Relaxed structures: Ge7C

In Ge7C, one Ge atom in 28 (site 5 of 7) was replaced by Mn or Sb. All runs used one cell of 32 atoms, in which the atoms and the lattice relaxed.

Ge7C (Imm2), relaxed in PBEsol:
{"group": "Imm2", "cell": {"a": 3.82, "b": 24.994, "c": 6.602}, "sites": [["C", "4d", 0, 0.1765, 0.9941], ["Ge", "4d", 0, 0.0485, 0.3135], ["Ge", "4d", 0, 0.0957, 0.9944], ["Ge", "4d", 0, 0.2019, 0.697], ["Ge", "4d", 0, 0.3005, 0.6402], ["Ge", "4d", 0, 0.3302, 0.0042], ["Ge", "4d", 0, 0.4258, 0.0043], ["Ge", "4d", 0, 0.4503, 0.3522]]}

Mn substituting for Ge (site 5 of 7) in Ge7C (Imm2), 1 in 28, spin-polarized, relaxed in PBEsol:
32
Lattice="3.7588 0.0969 6.6817 3.7562 -0.0968 -6.6801 1.8782 12.3512 -3.1563" pbc="T T T"
Ge 5.597 11.083 -7.58
Ge 3.772 9.96 -6.448
C 3.773 7.993 -6.343
Ge 5.667 7.408 -5.522
Ge 5.652 4.958 -5.352
Ge 3.752 1.208 -4.485
Ge 7.514 11.14 -4.482
Ge 3.754 11.08 -4.316
Ge 5.607 2.306 -3.407
C 5.629 4.305 -3.419
Ge 5.708 10.389 -3.124
Ge 5.881 7.977 -3.044
Ge 7.513 5.046 -2.64
Ge 3.757 4.944 -2.413
Ge 3.753 7.41 -1.857
Mn 7.509 7.165 -1.406
Ge 5.615 1.204 -1.277
Ge 1.901 1.161 -1.236
Ge 5.674 11.131 -0.85
Ge 7.515 2.032 -0.092
Ge 7.517 4.467 -0.074
Ge 3.761 4.223 0.001
Ge 3.763 1.851 0.071
C 3.746 8.042 0.141
Ge 3.742 10.056 0.081
Ge 5.606 7.506 1.151
Ge 5.624 5.049 1.334
Ge 3.764 1.233 2.361
Ge 5.667 2.386 3.309
C 5.643 4.391 3.273
Ge 5.562 10.461 3.539
Ge 5.384 8.055 3.632

Sb substituting for Ge (site 5 of 7) in Ge7C (Imm2), 1 in 28, relaxed in PBEsol:
32
Lattice="3.8623 0.0118 6.6276 3.8641 -0.0105 -6.6287 1.9341 12.5236 -3.2932" pbc="T T T"
Ge 5.79 11.252 -7.566
Ge 3.858 1.859 -6.592
Ge 3.86 4.256 -6.602
Ge 3.866 10.153 -6.576
C 3.863 8.131 -6.539
Ge 5.796 7.514 -5.72
Ge 5.791 5.043 -5.321
Ge 7.725 11.305 -4.532
Ge 3.869 11.359 -4.479
Ge 3.865 1.217 -4.295
C 1.966 4.398 -3.361
C 5.761 4.391 -3.356
Ge 2.081 8.318 -3.359
Ge 5.648 8.321 -3.36
Ge 5.783 2.365 -3.349
Ge 1.926 10.703 -3.254
Ge 5.805 10.706 -3.242
Ge 7.727 4.817 -2.452
Ge 3.862 4.96 -2.417
Sb 7.727 7.456 -2.05
Ge 3.866 7.426 -1.956
Ge 5.793 1.221 -1.218
Ge 1.936 1.263 -1.212
Ge 5.804 11.28 -0.926
Ge 3.871 1.879 0.043
Ge 3.865 4.275 0.027
C 3.868 8.107 0.003
Ge 3.866 10.129 -0.017
Ge 5.798 7.53 0.907
Ge 5.797 5.065 1.304
Ge 3.865 1.255 2.345
Ge 5.81 2.386 3.273
